Relaxed structures: YSc3GaN5

In YSc3GaN5, a fraction x of the Ga atoms was replaced by Al. Every composition used one cell of 20 atoms with 2 of these sites, and the atoms and the lattice relaxed.

YSc3GaN5 (Imm2), relaxed in HSE06 (VASP):
{"group": "Imm2", "cell": {"a": 3.198, "b": 4.577, "c": 15.965}, "sites": [["Ga", "2a", 0, 0, 0.1962], ["N", "2b", 0, 0.5, 0.1924], ["N", "2b", 0, 0.5, 0.4072], ["N", "2b", 0, 0.5, 0.6053], ["N", "2b", 0, 0.5, 0.7985], ["N", "2b", 0, 0.5, 0.9997], ["Sc", "2a", 0, 0, 0.0027], ["Sc", "2a", 0, 0, 0.402], ["Sc", "2a", 0, 0, 0.5995], ["Y", "2a", 0, 0, 0.7965]]}

YSc3GaN5 (Imm2), relaxed in PBEsol (VASP):
{"group": "Imm2", "cell": {"a": 3.191, "b": 4.556, "c": 15.911}, "sites": [["Ga", "2a", 0, 0, 0.1956], ["N", "2b", 0, 0.5, 0.0002], ["N", "2b", 0, 0.5, 0.1923], ["N", "2b", 0, 0.5, 0.4073], ["N", "2b", 0, 0.5, 0.6051], ["N", "2b", 0, 0.5, 0.8003], ["Sc", "2a", 0, 0, 0.0024], ["Sc", "2a", 0, 0, 0.4019], ["Sc", "2a", 0, 0, 0.5986], ["Y", "2a", 0, 0, 0.7963]]}

YSc3GaN5 (Imm2), relaxed in r2SCAN (VASP):
{"group": "Imm2", "cell": {"a": 3.21, "b": 4.592, "c": 16.017}, "sites": [["Ga", "2b", 0, 0.5, 0.8042], ["N", "2a", 0, 0, 0.0002], ["N", "2a", 0, 0, 0.2011], ["N", "2a", 0, 0, 0.3944], ["N", "2a", 0, 0, 0.5926], ["N", "2a", 0, 0, 0.8077], ["Sc", "2b", 0, 0.5, 0.4007], ["Sc", "2b", 0, 0.5, 0.598], ["Sc", "2b", 0, 0.5, 0.9974], ["Y", "2b", 0, 0.5, 0.2037]]}

Y2Sc6AlGaN10 (C2), unstable to distortion according to a learned potential, relaxed in PBEsol (VASP):
{"group": "C2", "cell": {"a": 5.554, "b": 15.857, "c": 5.554, "beta": 110.32}, "sites": [["Al", "2b", 0, 0.6956, 0.5], ["Ga", "2a", 0, 0.1966, 0], ["N", "4c", 0.2337, 0.6924, 0.2661], ["N", "4c", 0.2492, 0.7971, 0.7492], ["N", "4c", 0.2492, 0.4073, 0.7499], ["N", "4c", 0.2493, 0.9997, 0.7502], ["N", "4c", 0.2496, 0.6064, 0.7495], ["Sc", "2a", 0, 0.0037, 0], ["Sc", "2a", 0, 0.4018, 0], ["Sc", "2a", 0, 0.5993, 0], ["Sc", "2b", 0, 0.0993, 0.5], ["Sc", "2b", 0, 0.5029, 0.5], ["Sc", "2b", 0, 0.9019, 0.5], ["Y", "2a", 0, 0.7967, 0], ["Y", "2b", 0, 0.2965, 0.5]]}

Y2Sc6AlGaN10 (C2), unstable to distortion according to a learned potential, relaxed in r2SCAN (VASP):
{"group": "C2", "cell": {"a": 5.593, "b": 15.966, "c": 5.592, "beta": 110.4}, "sites": [["Al", "2b", 0, 0.6951, 0.5], ["Ga", "2a", 0, 0.1969, 0], ["N", "4c", 0.2321, 0.6924, 0.2677], ["N", "4c", 0.2493, 0.9994, 0.7501], ["N", "4c", 0.2494, 0.2961, 0.2494], ["N", "4c", 0.2494, 0.4074, 0.7496], ["N", "4c", 0.25, 0.6069, 0.75], ["Sc", "2a", 0, 0.0039, 0], ["Sc", "2a", 0, 0.4018, 0], ["Sc", "2a", 0, 0.5999, 0], ["Sc", "2b", 0, 0.0999, 0.5], ["Sc", "2b", 0, 0.5029, 0.5], ["Sc", "2b", 0, 0.902, 0.5], ["Y", "2a", 0, 0.7966, 0], ["Y", "2b", 0, 0.2964, 0.5]]}

YSc3AlN5 (Imm2), relaxed in HSE06 (VASP):
{"group": "Imm2", "cell": {"a": 3.168, "b": 4.562, "c": 15.887}, "sites": [["Al", "2a", 0, 0, 0.1967], ["N", "2b", 0, 0.5, 0.1926], ["N", "2b", 0, 0.5, 0.4075], ["N", "2b", 0, 0.5, 0.6082], ["N", "2b", 0, 0.5, 0.7928], ["N", "2b", 0, 0.5, 0.9988], ["Sc", "2a", 0, 0, 0.0041], ["Sc", "2a", 0, 0, 0.4018], ["Sc", "2a", 0, 0, 0.6004], ["Y", "2a", 0, 0, 0.797]]}
